Pt2SSe2Te (P21)

The starting structure is that of PdSeS (P2_12_12_1), with Pd replaced by Pt and half of the S replaced by Te in one ordered arrangement.

Structure relaxed by r2SCAN+rVV10 in our DFT code. Relaxed separately: rVV10 (our DFT code).

Computing times, on virtual CPUs of a shared AMD EPYC server
Method | k-points | One run
r2SCAN+rVV10 (our DFT code) | 5×3×4 | 68 s on 2 CPUs
r2SCAN+rVV10 (VASP) | 5×3×4 | not given
rVV10 (our DFT code) | 5×3×4 | 87 s on 1 CPU
r2SCAN (VASP) | 5×3×4 | not given
r2SCAN-L (VASP) | 5×3×4 | not given
revPBE0 (our DFT code) | 3×2×3 | 82 s on 2 CPUs
HSE06 (VASP) | 3×2×2 | not given
One run is the wall time to compute the 12-atom cell from scratch, at fixed geometry with those k-points, plus any analysis of its bands, orbitals and charges, which differs between methods. Semilocal runs correct the energies, forces and stresses of HSE06 (VASP) for a coarse k-mesh, and a single run's time leaves them out.

The formation energy's elemental references include the S8 molecule.

Property | Method and value
Formation energy (eV/atom) | r2SCAN+rVV10 gives −0.308, rVV10 gives −0.245

At 0 K, rVV10 finds a vibration that is very soft or unstable.

data_Pt2SSe2Te
_symmetry_space_group_name_H-M 'P21'
_symmetry_Int_Tables_number 4
_cell_length_a 5.686
_cell_length_b 8.542
_cell_length_c 5.877
_cell_angle_alpha 90
_cell_angle_beta 90.78
_cell_angle_gamma 90
loop_
_atom_site_label
_atom_site_fract_x
_atom_site_fract_y
_atom_site_fract_z
S1 0.9354 0.0744 0.2938
Se1 0.2052 0.1009 0.7946
Se2 0.2923 0.4287 0.4592
Te1 0.4208 0.8881 0.0314
Pt1 0.1776 0.5067 0.0765
Pt2 0.3098 0.0012 0.418